Relaxed structures: Cd4Hg3Te7

In Cd4Hg3Te7, one Te atom in 14 (site 5 of 7) was replaced by S or Se. All runs used one cell of 28 atoms, in which the atoms and the lattice relaxed.

Cd4Hg3Te7 (C2), relaxed in HSE06:
{"group": "C2", "cell": {"a": 6.566, "b": 45.895, "c": 4.643, "beta": 134.99}, "sites": [["Cd", "2a", 0, 0.2857, 0], ["Cd", "2a", 0, 0.4286, 0], ["Cd", "2a", 0, 0.5714, 0], ["Cd", "2a", 0, 0.8571, 0], ["Hg", "2a", 0, 0, 0], ["Hg", "2a", 0, 0.1429, 0], ["Hg", "2a", 0, 0.7142, 0], ["Te", "2b", 0, 0.0357, 0.5], ["Te", "2b", 0, 0.1786, 0.5], ["Te", "2b", 0, 0.3214, 0.5], ["Te", "2b", 0, 0.4643, 0.5], ["Te", "2b", 0, 0.6071, 0.5], ["Te", "2b", 0, 0.75, 0.5], ["Te", "2b", 0, 0.8929, 0.5]]}

S substituting for Te (site 5 of 7) in Cd4Hg3Te7 (C2), 1 in 14, relaxed in HSE06:
28
Lattice="-4.6106 4.6101 0 -4.6114 -4.6109 0 2.3057 2.3054 22.7448" pbc="T T T"
Hg -4.612 0.053 0.116
Hg -4.609 4.556 0.116
Te -6.917 -0.001 1.768
Te -2.306 0 1.767
Cd -2.461 -2.305 3.414
Cd -2.15 2.305 3.414
S -4.611 -2.306 4.876
Te -4.611 2.305 4.869
Cd -4.61 -0.15 6.332
Cd -0.001 0.15 6.332
Te -6.917 -0.001 7.98
Te -2.306 0 7.982
Cd -6.871 2.303 9.633
Cd -2.351 2.306 9.633
Te -4.611 -2.306 11.248
Te -4.611 2.305 11.323
Hg -4.603 -0.033 12.941
Hg -0.008 0.033 12.941
Te -2.306 0 14.601
Te -2.305 4.61 14.584
Hg -6.908 2.294 16.244
Hg -2.314 2.316 16.244
Te -4.611 2.305 17.908
Te 0 2.305 17.895
Cd -4.576 -0.006 19.554
Cd -0.035 0.006 19.554
Te -2.306 0 21.249
Te -2.305 4.61 21.163

S substituting for Te (site 5 of 7) in Cd4Hg3Te7 (C2), 1 in 14, relaxed in PBEsol:
28
Lattice="-4.5657 4.5649 0 -4.5664 -4.5657 0 2.2832 2.2828 22.5226" pbc="T T T"
Hg -4.568 0.06 0.125
Hg -4.564 4.505 0.125
Te -6.849 -0.001 1.767
Te -2.283 0 1.764
Cd -2.442 -2.282 3.392
Cd -2.124 2.282 3.392
S -4.566 -2.283 4.833
Te -4.566 2.282 4.822
Cd -4.565 -0.15 6.264
Cd -0.001 0.15 6.264
Te -6.849 -0.001 7.892
Te -2.283 0 7.895
Cd -6.798 2.28 9.524
Cd -2.333 2.284 9.524
Te -4.566 -2.283 11.112
Te -4.566 2.282 11.202
Hg -4.555 -0.039 12.803
Hg -0.011 0.039 12.803
Te -2.283 4.565 14.434
Te -2.283 0 14.458
Hg -6.838 2.268 16.089
Hg -2.294 2.297 16.089
Te -4.566 2.282 17.747
Te 0 2.283 17.727
Cd -4.524 -0.008 19.371
Cd -0.042 0.008 19.371
Te -2.283 4.565 20.948
Te -2.283 0 21.053

S substituting for Te (site 5 of 7) in Cd4Hg3Te7 (C2), 1 in 14, relaxed in r2SCAN:
28
Lattice="-4.6118 4.611 0 -4.6128 -4.612 0 2.3064 2.306 22.7355" pbc="T T T"
Hg -4.614 0.066 0.125
Hg -4.61 4.544 0.125
Te -6.918 -0.001 1.784
Te -2.306 0 1.781
Cd -2.466 -2.305 3.423
Cd -2.146 2.305 3.423
S -4.613 -2.306 4.879
Te -4.612 2.305 4.867
Cd -4.611 -0.151 6.324
Cd -0.001 0.15 6.324
Te -6.918 -0.001 7.966
Te -2.306 0 7.97
Cd -6.865 2.302 9.617
Cd -2.359 2.308 9.617
Te -4.613 -2.306 11.217
Te -4.612 2.305 11.31
Hg -4.597 -0.043 12.927
Hg -0.016 0.042 12.927
Te -2.306 0 14.599
Te -2.306 4.611 14.567
Hg -6.905 2.286 16.24
Hg -2.319 2.325 16.24
Te -4.612 2.305 17.915
Te 0 2.306 17.894
Cd -4.566 -0.009 19.552
Cd -0.047 0.009 19.552
Te -2.306 4.611 21.143
Te -2.306 0 21.254

Se substituting for Te (site 5 of 7) in Cd4Hg3Te7 (C2), 1 in 14, relaxed in HSE06:
28
Lattice="-4.6228 4.6226 0 -4.6236 -4.6234 0 2.3118 2.3117 22.8292" pbc="T T T"
Hg -4.624 0.032 0.07
Hg -4.622 4.59 0.07
Te -6.935 -0.001 1.718
Te -2.312 0 1.717
Cd -2.405 -2.311 3.359
Cd -2.218 2.311 3.359
Se -4.623 -2.312 4.893
Te -4.623 2.311 4.889
Cd -4.623 -0.09 6.423
Cd 0 0.09 6.423
Te -6.935 -0.001 8.067
Te -2.312 0 8.068
Cd -6.907 2.31 9.715
Cd -2.339 2.312 9.715
Te -4.623 -2.312 11.339
Te -4.623 2.311 11.384
Hg -4.618 -0.02 13.013
Hg -0.005 0.02 13.013
Te -2.312 0 14.664
Te -2.311 4.623 14.653
Hg -6.929 2.304 16.305
Hg -2.317 2.318 16.305
Te -4.623 2.311 17.96
Te 0 2.311 17.952
Cd -4.602 -0.004 19.603
Cd -0.021 0.003 19.603
Te -2.311 4.623 21.224
Te -2.312 0 21.276

Se substituting for Te (site 5 of 7) in Cd4Hg3Te7 (C2), 1 in 14, relaxed in PBEsol:
28
Lattice="-4.5776 4.5773 0 -4.5787 -4.5784 0 2.2894 2.2892 22.6081" pbc="T T T"
Hg -4.579 0.036 0.077
Hg -4.577 4.541 0.077
Te -6.867 -0.001 1.715
Te -2.289 0 1.713
Cd -2.383 -2.289 3.337
Cd -2.195 2.288 3.337
Se -4.578 -2.29 4.85
Te -4.578 2.288 4.843
Cd -4.578 -0.09 6.357
Cd -0.001 0.089 6.357
Te -6.867 -0.001 7.981
Te -2.289 0 7.983
Cd -6.837 2.287 9.608
Cd -2.319 2.29 9.608
Te -4.578 -2.29 11.208
Te -4.578 2.288 11.262
Hg -4.571 -0.024 12.876
Hg -0.007 0.023 12.876
Te -2.289 0 14.52
Te -2.289 4.578 14.506
Hg -6.86 2.28 16.15
Hg -2.296 2.297 16.15
Te -4.578 2.288 17.798
Te 0 2.289 17.786
Cd -4.553 -0.005 19.42
Cd -0.025 0.005 19.42
Te -2.289 4.578 21.013
Te -2.289 0 21.077

Se substituting for Te (site 5 of 7) in Cd4Hg3Te7 (C2), 1 in 14, relaxed in r2SCAN:
28
Lattice="-4.6238 4.6233 0 -4.6248 -4.6243 0 2.3124 2.3122 22.8211" pbc="T T T"
Hg -4.625 0.04 0.078
Hg -4.623 4.583 0.078
Te -6.936 -0.001 1.732
Te -2.312 0 1.731
Cd -2.409 -2.312 3.368
Cd -2.215 2.311 3.368
Se -4.625 -2.312 4.895
Te -4.624 2.311 4.888
Cd -4.624 -0.091 6.416
Cd -0.001 0.091 6.416
Te -6.936 -0.001 8.055
Te -2.312 0 8.058
Cd -6.904 2.31 9.701
Cd -2.344 2.313 9.701
Te -4.625 -2.312 11.313
Te -4.624 2.311 11.37
Hg -4.615 -0.026 13
Hg -0.009 0.025 13
Te -2.312 4.624 14.641
Te -2.312 0 14.659
Hg -6.929 2.3 16.301
Hg -2.32 2.323 16.301
Te -4.624 2.311 17.966
Te 0 2.312 17.953
Cd -4.596 -0.006 19.602
Cd -0.028 0.005 19.602
Te -2.312 4.624 21.209
Te -2.312 0 21.276
